Relaxed structures: CaMgF4

Biaxial strain was applied to CaMgF4 in the (100) plane. Positive strain is tensile. Indices refer to the conventional cell of the ordered crystal (P4/mmm). On the cubic axes of the simpler crystal in which Mg and Ca aren't told apart, (100) is of the type {110}. The atoms and the rest of the lattice relaxed, so that the only stress is the imposed one.

CaMgF4 (P4/mmm), -2% biaxial strain in the (100) plane, relaxed in PBE (VASP):
{"group": "Pmmm", "cell": {"a": 3.63, "b": 3.777, "c": 5.211}, "sites": [["Ca", "1h", 0.5, 0.5, 0.5], ["F", "2r", 0, 0.5, 0.2318], ["F", "2s", 0.5, 0, 0.2346], ["Mg", "1a", 0, 0, 0]]}

CaMgF4 (P4/mmm), -1% biaxial strain in the (100) plane, relaxed in PBE (VASP):
{"group": "Pmmm", "cell": {"a": 3.667, "b": 3.74, "c": 5.264}, "sites": [["Ca", "1h", 0.5, 0.5, 0.5], ["F", "2r", 0, 0.5, 0.2324], ["F", "2s", 0.5, 0, 0.2336], ["Mg", "1a", 0, 0, 0]]}

CaMgF4 (P4/mmm), +1% biaxial strain in the (100) plane, relaxed in PBE (VASP):
{"group": "Pmmm", "cell": {"a": 3.669, "b": 3.741, "c": 5.37}, "sites": [["Ca", "1h", 0.5, 0.5, 0.5], ["F", "2r", 0, 0.5, 0.2321], ["F", "2s", 0.5, 0, 0.233], ["Mg", "1a", 0, 0, 0]]}

CaMgF4 (P4/mmm), +2% biaxial strain in the (100) plane, relaxed in PBE (VASP):
{"group": "Pmmm", "cell": {"a": 3.635, "b": 3.778, "c": 5.423}, "sites": [["Ca", "1h", 0.5, 0.5, 0.5], ["F", "2r", 0, 0.5, 0.2316], ["F", "2s", 0.5, 0, 0.233], ["Mg", "1a", 0, 0, 0]]}

CaMgF4 (P4/mmm), +2% biaxial strain in the (100) plane, other dimensions held, relaxed in PBE (VASP):
{"group": "Pmmm", "cell": {"a": 3.704, "b": 3.778, "c": 5.423}, "sites": [["Ca", "1h", 0.5, 0.5, 0.5], ["F", "2r", 0, 0.5, 0.2327], ["F", "2s", 0.5, 0, 0.2331], ["Mg", "1a", 0, 0, 0]]}
